Relaxed structures: Cd2Zn2Se3Te

In Cd2Zn2Se3Te, every Cd atom was replaced by Mg, Sn, Hg or Pb. Each began in the structure of Cd2Zn2Se3Te, and the atoms and the lattice relaxed within its symmetry.

Cd2Zn2Se3Te (C2), relaxed in LDA (GPAW):
{"group": "C2", "cell": {"a": 13.01, "b": 5.895, "c": 5.903, "beta": 116.49}, "sites": [["Cd", "4c", 0.1288, 0.9994, 0.8696], ["Se", "2b", 0, 0.7355, 0.5], ["Se", "4c", 0.2499, 0.2622, 0.7236], ["Te", "2a", 0, 0.2883, 0], ["Zn", "4c", 0.13, 0.5211, 0.392]]}

Cd2Zn2Se3Te (C2), relaxed in PBE0 (our DFT code):
{"group": "C2", "cell": {"a": 13.336, "b": 6.041, "c": 6.047, "beta": 116.45}, "sites": [["Cd", "4c", 0.1288, 0.9991, 0.8692], ["Se", "2b", 0, 0.7368, 0.5], ["Se", "4c", 0.2499, 0.2623, 0.7248], ["Te", "2a", 0, 0.287, 0], ["Zn", "4c", 0.1302, 0.5214, 0.3922]]}

Cd2Zn2Se3Te (C2), relaxed in vdW-DF (SIESTA):
{"group": "C2", "cell": {"a": 13.772, "b": 6.239, "c": 6.243, "beta": 116.42}, "sites": [["Cd", "4c", 0.1286, 0.9992, 0.8686], ["Se", "2b", 0, 0.7373, 0.5], ["Se", "4c", 0.2499, 0.2629, 0.7261], ["Te", "2a", 0, 0.2854, 0], ["Zn", "4c", 0.1301, 0.5211, 0.3913]]}

Mg2Zn2Se3Te (C2), relaxed in PBE0 (our DFT code):
{"group": "C2", "cell": {"a": 13.193, "b": 5.964, "c": 5.956, "beta": 116.42}, "sites": [["Mg", "4c", 0.1314, 0.9968, 0.8668], ["Se", "2b", 0, 0.7484, 0.5], ["Se", "4c", 0.25, 0.2639, 0.7339], ["Te", "2a", 0, 0.2751, 0], ["Zn", "4c", 0.1288, 0.5222, 0.3889]]}

Mg2Zn2Se3Te (C2), relaxed in HSE06 (our DFT code):
{"group": "C2", "cell": {"a": 13.204, "b": 5.967, "c": 5.959, "beta": 116.42}, "sites": [["Mg", "4c", 0.1314, 0.9968, 0.8668], ["Se", "2b", 0, 0.7486, 0.5], ["Se", "4c", 0.25, 0.2638, 0.7342], ["Te", "2a", 0, 0.2749, 0], ["Zn", "4c", 0.1288, 0.5222, 0.3889]]}

Mg2Zn2Se3Te (C2), relaxed in vdW-DF (SIESTA):
{"group": "C2", "cell": {"a": 13.623, "b": 6.118, "c": 6.104, "beta": 116.33}, "sites": [["Mg", "4c", 0.1308, 0.9977, 0.8666], ["Se", "2b", 0, 0.7532, 0.5], ["Se", "4c", 0.2499, 0.2636, 0.7395], ["Te", "2a", 0, 0.2703, 0], ["Zn", "4c", 0.1286, 0.5216, 0.3877]]}

Sn2Zn2Se3Te (C2), relaxed in r2SCAN (our DFT code) (doubtful: it relaxed to a cell whose proportions differ from the given one's by over 8%):
{"group": "C2", "cell": {"a": 13.059, "b": 5.129, "c": 6.906, "beta": 105.87}, "sites": [["Se", "2b", 0, 0.7808, 0.5], ["Se", "4c", 0.2307, 0.2972, 0.6811], ["Sn", "4c", 0.1395, 0.9302, 0.8609], ["Te", "2a", 0, 0.3156, 0], ["Zn", "4c", 0.1266, 0.519, 0.3734]]}

Sn2Zn2Se3Te (C2), relaxed in PBE0 (our DFT code) (doubtful: it relaxed to a cell whose proportions differ from the given one's by over 8%):
{"group": "C2", "cell": {"a": 13.113, "b": 5.118, "c": 6.908, "beta": 105.64}, "sites": [["Se", "2b", 0, 0.7836, 0.5], ["Se", "4c", 0.2301, 0.2971, 0.6831], ["Sn", "4c", 0.1387, 0.929, 0.8607], ["Te", "2a", 0, 0.3142, 0], ["Zn", "4c", 0.1268, 0.5196, 0.3738]]}

Sn2Zn2Se3Te (C2), relaxed in HSE06 (our DFT code) (doubtful: it relaxed to a cell whose proportions differ from the given one's by over 8%):
{"group": "C2", "cell": {"a": 13.156, "b": 5.094, "c": 6.909, "beta": 105.55}, "sites": [["Se", "2b", 0, 0.7852, 0.5], ["Se", "4c", 0.2304, 0.297, 0.6848], ["Sn", "4c", 0.138, 0.9271, 0.8621], ["Te", "2a", 0, 0.3162, 0], ["Zn", "4c", 0.127, 0.5198, 0.3751]]}

Sn2Zn2Se3Te (C2), relaxed in vdW-DF (SIESTA) (doubtful: it relaxed to a cell whose proportions differ from the given one's by over 8%):
{"group": "C2", "cell": {"a": 13.769, "b": 5.257, "c": 7.134, "beta": 104.99}, "sites": [["Se", "2b", 0, 0.7812, 0.5], ["Se", "4c", 0.2338, 0.2971, 0.6932], ["Sn", "4c", 0.1339, 0.9288, 0.8662], ["Te", "2a", 0, 0.3253, 0], ["Zn", "4c", 0.1287, 0.5155, 0.3825]]}

Hg2Zn2Se3Te (C2), relaxed in PBE0 (our DFT code):
{"group": "C2", "cell": {"a": 13.365, "b": 6.034, "c": 6.052, "beta": 116.27}, "sites": [["Hg", "4c", 0.1252, 0.9998, 0.8714], ["Se", "2b", 0, 0.7338, 0.5], ["Se", "4c", 0.2497, 0.2604, 0.7248], ["Te", "2a", 0, 0.2934, 0], ["Zn", "4c", 0.1322, 0.5208, 0.3965]]}

Hg2Zn2Se3Te (C2), relaxed in vdW-DF (SIESTA):
{"group": "C2", "cell": {"a": 13.8, "b": 6.282, "c": 6.282, "beta": 116.5}, "sites": [["Hg", "4c", 0.1248, 0.9996, 0.8721], ["Se", "2b", 0, 0.7331, 0.5], ["Se", "4c", 0.2494, 0.2593, 0.7245], ["Te", "2a", 0, 0.295, 0], ["Zn", "4c", 0.1331, 0.5216, 0.3989]]}

Pb2Zn2Se3Te (C2), unstable to distortion according to a learned potential, relaxed in LDA (GPAW):
{"group": "C2", "cell": {"a": 12.382, "b": 6.247, "c": 6.671, "beta": 115.79}, "sites": [["Pb", "4c", 0.1402, 0.9845, 0.8756], ["Se", "2b", 0, 0.7178, 0.5], ["Se", "4c", 0.2419, 0.2714, 0.6734], ["Te", "2a", 0, 0.3228, 0], ["Zn", "4c", 0.1288, 0.5184, 0.3825]]}

Pb2Zn2Se3Te (C2), unstable to distortion according to a learned potential, relaxed in HSE06 (VASP):
{"group": "C2", "cell": {"a": 13.01, "b": 6.401, "c": 6.715, "beta": 115.06}, "sites": [["Pb", "4c", 0.1352, 0.9884, 0.8726], ["Se", "2b", 0, 0.7169, 0.5], ["Se", "4c", 0.242, 0.2665, 0.6772], ["Te", "2a", 0, 0.324, 0], ["Zn", "4c", 0.1307, 0.5192, 0.389]]}

Pb2Zn2Se3Te (C2), unstable to distortion according to a learned potential, relaxed in vdW-DF (SIESTA):
{"group": "C2", "cell": {"a": 13.71, "b": 6.662, "c": 6.809, "beta": 115.8}, "sites": [["Pb", "4c", 0.1334, 0.9926, 0.8708], ["Se", "2b", 0, 0.71, 0.5], ["Se", "4c", 0.248, 0.2697, 0.6857], ["Te", "2a", 0, 0.3183, 0], ["Zn", "4c", 0.1306, 0.5182, 0.3895]]}

Mg2Zn2Se3Te (C2), held on the lattice of Cd2Zn2Se3Te, relaxed in PBEsol (our DFT code):
{"group": "C2", "cell": {"a": 13.188, "b": 5.979, "c": 5.987, "beta": 116.48}, "sites": [["Mg", "4c", 0.1316, 0.9964, 0.8668], ["Se", "2b", 0, 0.7449, 0.5], ["Se", "4c", 0.2499, 0.2643, 0.73], ["Te", "2a", 0, 0.2788, 0], ["Zn", "4c", 0.1287, 0.522, 0.3887]]}

Mg2Zn2Se3Te (C2), held on the lattice of Cd2Zn2Se3Te, relaxed in r2SCAN (our DFT code):
{"group": "C2", "cell": {"a": 13.274, "b": 6.029, "c": 6.038, "beta": 116.49}, "sites": [["Mg", "4c", 0.1314, 0.9965, 0.8669], ["Se", "2b", 0, 0.7471, 0.5], ["Se", "4c", 0.2499, 0.264, 0.7323], ["Te", "2a", 0, 0.2774, 0], ["Zn", "4c", 0.1287, 0.5219, 0.3887]]}

Mg2Zn2Se3Te (C2), held on the lattice of Cd2Zn2Se3Te, relaxed in PBE0 (our DFT code):
{"group": "C2", "cell": {"a": 13.337, "b": 6.041, "c": 6.047, "beta": 116.46}, "sites": [["Mg", "4c", 0.1311, 0.9969, 0.867], ["Se", "2b", 0, 0.7482, 0.5], ["Se", "4c", 0.2499, 0.2637, 0.7338], ["Te", "2a", 0, 0.2762, 0], ["Zn", "4c", 0.1288, 0.5219, 0.3888]]}

Mg2Zn2Se3Te (C2), held on the lattice of Cd2Zn2Se3Te, relaxed in HSE06 (our DFT code):
{"group": "C2", "cell": {"a": 13.351, "b": 6.047, "c": 6.053, "beta": 116.46}, "sites": [["Mg", "4c", 0.1311, 0.9969, 0.867], ["Se", "2b", 0, 0.7484, 0.5], ["Se", "4c", 0.2499, 0.2636, 0.7341], ["Te", "2a", 0, 0.2759, 0], ["Zn", "4c", 0.1288, 0.5219, 0.3888]]}

Mg2Zn2Se3Te (C2), held on the lattice of Cd2Zn2Se3Te, relaxed in vdW-DF (SIESTA):
{"group": "C2", "cell": {"a": 13.772, "b": 6.239, "c": 6.245, "beta": 116.41}, "sites": [["Mg", "4c", 0.1306, 0.9975, 0.867], ["Se", "2b", 0, 0.7536, 0.5], ["Se", "4c", 0.2499, 0.2634, 0.7397], ["Te", "2a", 0, 0.2715, 0], ["Zn", "4c", 0.1284, 0.5212, 0.3875]]}
